Relaxed structures: Zr2PdNiCu2Ga2

One point defect at a time was put into Zr2PdNiCu2Ga2: Cu vacancy (8-fold site); Zr vacancy. The perfect cell has 32 atoms. Its lattice was held, and the atoms relaxed.

A neutral Cu vacancy (8-fold site) in Zr2PdNiCu2Ga2 (P-4m2), 32-atom cell, relaxed in r2SCAN:
{"group": "I-4m2", "cell": {"a": 8.716, "c": 12.633}, "sites": [["Cu", "2b", 0, 0, 0.5], ["Cu", "4f", 0, 0.5, 0.5065], ["Cu", "8h", 0.2429, 0.2571, 0.75], ["Ga", "8i", 0, 0.2519, 0.1226], ["Ga", "8i", 0, 0.2523, 0.6209], ["Ni", "8g", 0.2488, 0.2488, 0.5], ["Pd", "2c", 0, 0.5, 0.25], ["Pd", "2d", 0, 0.5, 0.75], ["Pd", "4e", 0, 0, 0.2517], ["Zr", "8i", 0, 0.2342, 0.8898], ["Zr", "8i", 0, 0.251, 0.3807]]}

A neutral Cu vacancy (8-fold site) in Zr2PdNiCu2Ga2 (P-4m2), 32-atom cell, relaxed in PBEsol:
{"group": "I-4m2", "cell": {"a": 8.664, "c": 12.567}, "sites": [["Cu", "2b", 0, 0, 0.5], ["Cu", "4f", 0, 0.5, 0.507], ["Cu", "8h", 0.2425, 0.2575, 0.75], ["Ga", "8i", 0, 0.2517, 0.1226], ["Ga", "8i", 0, 0.2526, 0.6212], ["Ni", "8g", 0.248, 0.248, 0.5], ["Pd", "2c", 0, 0.5, 0.25], ["Pd", "2d", 0, 0.5, 0.75], ["Pd", "4e", 0, 0, 0.2525], ["Zr", "8i", 0, 0.233, 0.8902], ["Zr", "8i", 0, 0.2513, 0.3806]]}

A neutral Cu vacancy (8-fold site) in Zr2PdNiCu2Ga2 (P-4m2), 32-atom cell, relaxed in r2SCAN+rVV10:
{"group": "I-4m2", "cell": {"a": 8.685, "c": 12.592}, "sites": [["Cu", "2b", 0, 0, 0.5], ["Cu", "4f", 0, 0.5, 0.5066], ["Cu", "8h", 0.243, 0.257, 0.75], ["Ga", "8i", 0, 0.252, 0.1227], ["Ga", "8i", 0, 0.2525, 0.6212], ["Ni", "8g", 0.2485, 0.2485, 0.5], ["Pd", "2c", 0, 0.5, 0.25], ["Pd", "2d", 0, 0.5, 0.75], ["Pd", "4e", 0, 0, 0.252], ["Zr", "8i", 0, 0.2338, 0.8899], ["Zr", "8i", 0, 0.2511, 0.3807]]}

A neutral Zr vacancy in Zr2PdNiCu2Ga2 (P-4m2), 32-atom cell, relaxed in r2SCAN:
{"group": "Imm2", "cell": {"a": 8.716, "b": 8.716, "c": 12.633}, "sites": [["Cu", "4c", 0.1539, 0.5, 0.4481], ["Cu", "4c", 0.2442, 0, 0.5032], ["Cu", "4d", 0, 0.2393, 0.7466], ["Cu", "4d", 0, 0.3496, 0.2979], ["Ga", "2a", 0, 0, 0.1245], ["Ga", "2a", 0, 0, 0.6317], ["Ga", "2b", 0, 0.5, 0.1266], ["Ga", "2b", 0, 0.5, 0.6298], ["Ga", "8e", 0.2478, 0.2559, 0.8709], ["Ni", "4c", 0.2457, 0, 0.752], ["Ni", "4c", 0.2492, 0.5, 0.7484], ["Pd", "4d", 0, 0.2399, 0.5043], ["Pd", "4d", 0, 0.2542, 0.9993], ["Zr", "2a", 0, 0, 0.3541], ["Zr", "2a", 0, 0, 0.8809], ["Zr", "2b", 0, 0.5, 0.8657], ["Zr", "8e", 0.2374, 0.2403, 0.1337]]}

A neutral Zr vacancy in Zr2PdNiCu2Ga2 (P-4m2), 32-atom cell, relaxed in PBEsol:
{"group": "Imm2", "cell": {"a": 8.664, "b": 8.664, "c": 12.567}, "sites": [["Cu", "4c", 0.1563, 0, 0.4499], ["Cu", "4c", 0.2435, 0.5, 0.5032], ["Cu", "4d", 0, 0.1514, 0.2976], ["Cu", "4d", 0, 0.2604, 0.7465], ["Ga", "2a", 0, 0, 0.1264], ["Ga", "2a", 0, 0, 0.6295], ["Ga", "2b", 0, 0.5, 0.124], ["Ga", "2b", 0, 0.5, 0.6318], ["Ga", "8e", 0.2479, 0.2441, 0.871], ["Ni", "4c", 0.2456, 0.5, 0.7518], ["Ni", "4c", 0.248, 0, 0.7488], ["Pd", "4d", 0, 0.245, 0.9989], ["Pd", "4d", 0, 0.2607, 0.5041], ["Zr", "2a", 0, 0, 0.8658], ["Zr", "2b", 0, 0.5, 0.3537], ["Zr", "2b", 0, 0.5, 0.881], ["Zr", "8e", 0.2373, 0.2598, 0.1334]]}

A neutral Zr vacancy in Zr2PdNiCu2Ga2 (P-4m2), 32-atom cell, relaxed in r2SCAN+rVV10:
{"group": "Imm2", "cell": {"a": 8.685, "b": 8.685, "c": 12.592}, "sites": [["Cu", "4c", 0.1545, 0, 0.4487], ["Cu", "4c", 0.2447, 0.5, 0.5032], ["Cu", "4d", 0, 0.1507, 0.298], ["Cu", "4d", 0, 0.2608, 0.7464], ["Ga", "2a", 0, 0, 0.1272], ["Ga", "2a", 0, 0, 0.6295], ["Ga", "2b", 0, 0.5, 0.1244], ["Ga", "2b", 0, 0.5, 0.6316], ["Ga", "8e", 0.2478, 0.2443, 0.8708], ["Ni", "4c", 0.2458, 0.5, 0.7522], ["Ni", "4c", 0.2491, 0, 0.7484], ["Pd", "4d", 0, 0.2451, 0.9991], ["Pd", "4d", 0, 0.2602, 0.5042], ["Zr", "2a", 0, 0, 0.8653], ["Zr", "2b", 0, 0.5, 0.3541], ["Zr", "2b", 0, 0.5, 0.8811], ["Zr", "8e", 0.2374, 0.2598, 0.1336]]}
